Nb4P4SeS3 (C2)

Nb4P4SeS3 was derived from NbPSe (Immm) by replacing 75% of the Se by S in an ordered pattern.

We optimised the atoms and lattice with plane-wave PBEsol, keeping the symmetry. For comparison we relaxed it with the machine-learned potential PET-MAD-S 1.6.

Computing times, on virtual CPUs of a shared Intel Xeon (Granite Rapids) server
Method | k-points | One run
PBEsol | 6×6×6 | 4 min on 1 CPU
r2SCAN | 6×6×6 | 4.1 min on 1 CPU
PET-MAD-S 1.6 | n/a | under 1 s on 1 CPU
One run is the wall time to compute the 12-atom cell from scratch, at fixed geometry with those k-points, plus any analysis of its bands, orbitals and charges, which differs between methods.

The density of states is a broadened average over interpolated bands, and can be 20% or more from the value at the Fermi level itself. The orbitals' densities at the program's own Fermi level add up to more than the PBEsol density of states. Two such values in three are over 10% too low, and some by half. The formation energy's elemental references include orthorhombic P and the S8 molecule. The k-mesh alone can make changes of about 3% in the density of states, so its trend here is hardly resolved. A review of the runs doubts the density of states, as the average over energy may be far from the value at the Fermi level itself, and can even change the other way.

Monoclinic, C2 (No. 5), with a = 5.828 Å, b = 12.004 Å, c = 5.825 Å, β = 108.3°
P 4c (0.131, 0.9990, 0.366), 4c (0.368, 0.0012, 0.129)
S 2b (0, 0.7123, 1/2), 2a (0, 0.2130, 0), 2b (0, 0.2867, 1/2)
Se 2a (0, 0.7896, 0)
Nb 4c (0.244, 0.3772, 0.257), 4c (0.244, 0.1219, 0.746)

At 0 K, PET-MAD-S 1.6 finds no imaginary vibration at the zone centre. Its PBEsol energy of mixing from NbPSe and NbPS in the Immm structure is +8 meV/atom.

Method | Formation energy (eV/atom) | Volume per atom (Å³) | Bulk modulus (GPa) | Density of states within 0.4 eV of E_F (states/eV per atom)
PBEsol | −0.916 | 16.12 | n/a | 0.51
PET-MAD-S 1.6 | −0.931 | 16.57 | 131 | n/a

It has no band gap in PBEsol, and the states at the Fermi level are mainly Nb d.